Relaxed structures: WMnFeAl

Biaxial strain was applied to WMnFeAl in the (001) plane. Positive strain is tensile. The atoms and the rest of the lattice relaxed, so that the only stress is the imposed one.

WMnFeAl (F-43m), relaxed in BEEF-vdW (VASP):
{"group": "F-43m", "cell": {"a": 5.865}, "sites": [["Al", "4b", 0, 0, 0.5], ["Fe", "4c", 0.25, 0.25, 0.25], ["Mn", "4d", 0.25, 0.25, 0.75], ["W", "4a", 0, 0, 0]]}

WMnFeAl (F-43m), relaxed in optB88-vdW (VASP):
{"group": "F-43m", "cell": {"a": 5.852}, "sites": [["Al", "4b", 0, 0, 0.5], ["Fe", "4d", 0.25, 0.25, 0.75], ["Mn", "4c", 0.25, 0.25, 0.25], ["W", "4a", 0, 0, 0]]}

WMnFeAl (F-43m), relaxed in r2SCAN+rVV10 (our DFT code):
{"group": "F-43m", "cell": {"a": 5.804}, "sites": [["Al", "4b", 0, 0, 0.5], ["Fe", "4c", 0.25, 0.25, 0.25], ["Mn", "4d", 0.25, 0.25, 0.75], ["W", "4a", 0, 0, 0]]}

WMnFeAl (F-43m), relaxed in HSE06 (our DFT code):
{"group": "F-43m", "cell": {"a": 5.793}, "sites": [["Al", "4b", 0, 0, 0.5], ["Fe", "4d", 0.25, 0.25, 0.75], ["Mn", "4c", 0.25, 0.25, 0.25], ["W", "4a", 0, 0, 0]]}

WMnFeAl (F-43m), -1% biaxial strain in the (001) plane, relaxed in r2SCAN (our DFT code):
{"group": "I-4m2", "cell": {"a": 4.072, "c": 5.857}, "sites": [["Al", "2b", 0, 0, 0.5], ["Fe", "2c", 0, 0.5, 0.25], ["Mn", "2d", 0, 0.5, 0.75], ["W", "2a", 0, 0, 0]]}

WMnFeAl (F-43m), -1% biaxial strain in the (001) plane, relaxed in PBEsol (our DFT code):
{"group": "I-4m2", "cell": {"a": 4.06, "c": 5.843}, "sites": [["Al", "2b", 0, 0, 0.5], ["Fe", "2c", 0, 0.5, 0.25], ["Mn", "2d", 0, 0.5, 0.75], ["W", "2a", 0, 0, 0]]}

WMnFeAl (F-43m), -1% biaxial strain in the (001) plane, relaxed in BEEF-vdW (VASP):
{"group": "I-4m2", "cell": {"a": 4.106, "c": 5.909}, "sites": [["Al", "2b", 0, 0, 0.5], ["Fe", "2c", 0, 0.5, 0.25], ["Mn", "2d", 0, 0.5, 0.75], ["W", "2a", 0, 0, 0]]}

WMnFeAl (F-43m), -1% biaxial strain in the (001) plane, relaxed in optB88-vdW (VASP):
{"group": "I-4m2", "cell": {"a": 4.097, "c": 5.897}, "sites": [["Al", "2b", 0, 0, 0.5], ["Fe", "2c", 0, 0.5, 0.25], ["Mn", "2d", 0, 0.5, 0.75], ["W", "2a", 0, 0, 0]]}

WMnFeAl (F-43m), -1% biaxial strain in the (001) plane, relaxed in r2SCAN+rVV10 (our DFT code):
{"group": "I-4m2", "cell": {"a": 4.063, "c": 5.845}, "sites": [["Al", "2b", 0, 0, 0.5], ["Fe", "2c", 0, 0.5, 0.25], ["Mn", "2d", 0, 0.5, 0.75], ["W", "2a", 0, 0, 0]]}

WMnFeAl (F-43m), -1% biaxial strain in the (001) plane, relaxed in HSE06 (our DFT code):
{"group": "I-4m2", "cell": {"a": 4.055, "c": 5.83}, "sites": [["Al", "2b", 0, 0, 0.5], ["Fe", "2c", 0, 0.5, 0.25], ["Mn", "2d", 0, 0.5, 0.75], ["W", "2a", 0, 0, 0]]}

WMnFeAl (F-43m), +1% biaxial strain in the (001) plane, relaxed in r2SCAN (our DFT code):
{"group": "I-4m2", "cell": {"a": 4.154, "c": 5.78}, "sites": [["Al", "2b", 0, 0, 0.5], ["Fe", "2d", 0, 0.5, 0.75], ["Mn", "2c", 0, 0.5, 0.25], ["W", "2a", 0, 0, 0]]}

WMnFeAl (F-43m), +1% biaxial strain in the (001) plane, relaxed in PBEsol (our DFT code):
{"group": "I-4m2", "cell": {"a": 4.142, "c": 5.759}, "sites": [["Al", "2b", 0, 0, 0.5], ["Fe", "2d", 0, 0.5, 0.75], ["Mn", "2c", 0, 0.5, 0.25], ["W", "2a", 0, 0, 0]]}

WMnFeAl (F-43m), +1% biaxial strain in the (001) plane, relaxed in BEEF-vdW (VASP):
{"group": "I-4m2", "cell": {"a": 4.189, "c": 5.825}, "sites": [["Al", "2b", 0, 0, 0.5], ["Fe", "2c", 0, 0.5, 0.25], ["Mn", "2d", 0, 0.5, 0.75], ["W", "2a", 0, 0, 0]]}

WMnFeAl (F-43m), +1% biaxial strain in the (001) plane, relaxed in optB88-vdW (VASP):
{"group": "I-4m2", "cell": {"a": 4.179, "c": 5.811}, "sites": [["Al", "2b", 0, 0, 0.5], ["Fe", "2c", 0, 0.5, 0.25], ["Mn", "2d", 0, 0.5, 0.75], ["W", "2a", 0, 0, 0]]}

WMnFeAl (F-43m), +1% biaxial strain in the (001) plane, relaxed in r2SCAN+rVV10 (our DFT code):
{"group": "I-4m2", "cell": {"a": 4.145, "c": 5.767}, "sites": [["Al", "2b", 0, 0, 0.5], ["Fe", "2c", 0, 0.5, 0.25], ["Mn", "2d", 0, 0.5, 0.75], ["W", "2a", 0, 0, 0]]}

WMnFeAl (F-43m), +1% biaxial strain in the (001) plane, relaxed in HSE06 (our DFT code):
{"group": "I-4m2", "cell": {"a": 4.137, "c": 5.758}, "sites": [["Al", "2b", 0, 0, 0.5], ["Fe", "2c", 0, 0.5, 0.25], ["Mn", "2d", 0, 0.5, 0.75], ["W", "2a", 0, 0, 0]]}

WMnFeAl (F-43m), +2% biaxial strain in the (001) plane, relaxed in r2SCAN (our DFT code):
{"group": "I-4m2", "cell": {"a": 4.196, "c": 5.745}, "sites": [["Al", "2b", 0, 0, 0.5], ["Fe", "2c", 0, 0.5, 0.25], ["Mn", "2d", 0, 0.5, 0.75], ["W", "2a", 0, 0, 0]]}

WMnFeAl (F-43m), +2% biaxial strain in the (001) plane, relaxed in PBEsol (our DFT code):
{"group": "I-4m2", "cell": {"a": 4.183, "c": 5.722}, "sites": [["Al", "2b", 0, 0, 0.5], ["Fe", "2d", 0, 0.5, 0.75], ["Mn", "2c", 0, 0.5, 0.25], ["W", "2a", 0, 0, 0]]}

WMnFeAl (F-43m), +2% biaxial strain in the (001) plane, relaxed in BEEF-vdW (VASP):
{"group": "I-4m2", "cell": {"a": 4.23, "c": 5.788}, "sites": [["Al", "2b", 0, 0, 0.5], ["Fe", "2d", 0, 0.5, 0.75], ["Mn", "2c", 0, 0.5, 0.25], ["W", "2a", 0, 0, 0]]}

WMnFeAl (F-43m), +2% biaxial strain in the (001) plane, relaxed in optB88-vdW (VASP):
{"group": "I-4m2", "cell": {"a": 4.221, "c": 5.773}, "sites": [["Al", "2b", 0, 0, 0.5], ["Fe", "2c", 0, 0.5, 0.25], ["Mn", "2d", 0, 0.5, 0.75], ["W", "2a", 0, 0, 0]]}

WMnFeAl (F-43m), +2% biaxial strain in the (001) plane, relaxed in r2SCAN+rVV10 (our DFT code):
{"group": "I-4m2", "cell": {"a": 4.186, "c": 5.733}, "sites": [["Al", "2b", 0, 0, 0.5], ["Fe", "2c", 0, 0.5, 0.25], ["Mn", "2d", 0, 0.5, 0.75], ["W", "2a", 0, 0, 0]]}

WMnFeAl (F-43m), +2% biaxial strain in the (001) plane, relaxed in HSE06 (our DFT code):
{"group": "I-4m2", "cell": {"a": 4.178, "c": 5.727}, "sites": [["Al", "2b", 0, 0, 0.5], ["Fe", "2c", 0, 0.5, 0.25], ["Mn", "2d", 0, 0.5, 0.75], ["W", "2a", 0, 0, 0]]}

WMnFeAl (F-43m), +2% biaxial strain in the (001) plane, other dimensions held, relaxed in r2SCAN (our DFT code):
{"group": "I-4m2", "cell": {"a": 4.196, "c": 5.817}, "sites": [["Al", "2b", 0, 0, 0.5], ["Fe", "2c", 0, 0.5, 0.25], ["Mn", "2d", 0, 0.5, 0.75], ["W", "2a", 0, 0, 0]]}

WMnFeAl (F-43m), +2% biaxial strain in the (001) plane, other dimensions held, relaxed in PBEsol (our DFT code):
{"group": "I-4m2", "cell": {"a": 4.183, "c": 5.799}, "sites": [["Al", "2b", 0, 0, 0.5], ["Fe", "2d", 0, 0.5, 0.75], ["Mn", "2c", 0, 0.5, 0.25], ["W", "2a", 0, 0, 0]]}

WMnFeAl (F-43m), +2% biaxial strain in the (001) plane, other dimensions held, relaxed in BEEF-vdW (VASP):
{"group": "I-4m2", "cell": {"a": 4.23, "c": 5.865}, "sites": [["Al", "2b", 0, 0, 0.5], ["Fe", "2d", 0, 0.5, 0.75], ["Mn", "2c", 0, 0.5, 0.25], ["W", "2a", 0, 0, 0]]}

WMnFeAl (F-43m), +2% biaxial strain in the (001) plane, other dimensions held, relaxed in optB88-vdW (VASP):
{"group": "I-4m2", "cell": {"a": 4.221, "c": 5.852}, "sites": [["Al", "2b", 0, 0, 0.5], ["Fe", "2c", 0, 0.5, 0.25], ["Mn", "2d", 0, 0.5, 0.75], ["W", "2a", 0, 0, 0]]}

WMnFeAl (F-43m), +2% biaxial strain in the (001) plane, other dimensions held, relaxed in r2SCAN+rVV10 (our DFT code):
{"group": "I-4m2", "cell": {"a": 4.186, "c": 5.804}, "sites": [["Al", "2b", 0, 0, 0.5], ["Fe", "2c", 0, 0.5, 0.25], ["Mn", "2d", 0, 0.5, 0.75], ["W", "2a", 0, 0, 0]]}

WMnFeAl (F-43m), +2% biaxial strain in the (001) plane, other dimensions held, relaxed in HSE06 (our DFT code):
{"group": "I-4m2", "cell": {"a": 4.178, "c": 5.793}, "sites": [["Al", "2b", 0, 0, 0.5], ["Fe", "2c", 0, 0.5, 0.25], ["Mn", "2d", 0, 0.5, 0.75], ["W", "2a", 0, 0, 0]]}
